Relaxed structures: CeAu2Cd

In CeAu2Cd, every Ce atom was replaced by Sc, Ti, Y or La. Each began in the structure of CeAu2Cd, and the atoms and the lattice relaxed within its symmetry.

CeAu2Cd (Fm-3m), spin-polarized, relaxed in r2SCAN (GPAW):
{"group": "Fm-3m", "cell": {"a": 7.068}, "sites": [["Au", "8c", 0.25, 0.25, 0.25], ["Cd", "4b", 0, 0, 0.5], ["Ce", "4a", 0, 0, 0]]}

ScAu2Cd (Fm-3m), relaxed in PBEsol (GPAW):
{"group": "Fm-3m", "cell": {"a": 6.646}, "sites": [["Au", "8c", 0.25, 0.25, 0.25], ["Cd", "4b", 0, 0, 0.5], ["Sc", "4a", 0, 0, 0]]}

ScAu2Cd (Fm-3m), relaxed in r2SCAN (GPAW):
{"group": "Fm-3m", "cell": {"a": 6.71}, "sites": [["Au", "8c", 0.25, 0.25, 0.25], ["Cd", "4b", 0, 0, 0.5], ["Sc", "4a", 0, 0, 0]]}

TiAu2Cd (Fm-3m), relaxed in r2SCAN (GPAW):
{"group": "Fm-3m", "cell": {"a": 6.566}, "sites": [["Au", "8c", 0.25, 0.25, 0.25], ["Cd", "4b", 0, 0, 0.5], ["Ti", "4a", 0, 0, 0]]}

YAu2Cd (Fm-3m), relaxed in PBEsol (GPAW):
{"group": "Fm-3m", "cell": {"a": 6.854}, "sites": [["Au", "8c", 0.25, 0.25, 0.25], ["Cd", "4b", 0, 0, 0.5], ["Y", "4a", 0, 0, 0]]}

LaAu2Cd (Fm-3m), relaxed in PBEsol (GPAW):
{"group": "Fm-3m", "cell": {"a": 7.094}, "sites": [["Au", "8c", 0.25, 0.25, 0.25], ["Cd", "4b", 0, 0, 0.5], ["La", "4a", 0, 0, 0]]}

LaAu2Cd (Fm-3m), relaxed in r2SCAN (GPAW):
{"group": "Fm-3m", "cell": {"a": 7.189}, "sites": [["Au", "8c", 0.25, 0.25, 0.25], ["Cd", "4b", 0, 0, 0.5], ["La", "4a", 0, 0, 0]]}

ScAu2Cd (Fm-3m), held on the lattice of CeAu2Cd, relaxed in PBEsol (GPAW):
{"group": "Fm-3m", "cell": {"a": 6.976}, "sites": [["Au", "8c", 0.25, 0.25, 0.25], ["Cd", "4b", 0, 0, 0.5], ["Sc", "4a", 0, 0, 0]]}

ScAu2Cd (Fm-3m), held on the lattice of CeAu2Cd, relaxed in r2SCAN (GPAW):
{"group": "Fm-3m", "cell": {"a": 7.067}, "sites": [["Au", "8c", 0.25, 0.25, 0.25], ["Cd", "4b", 0, 0, 0.5], ["Sc", "4a", 0, 0, 0]]}
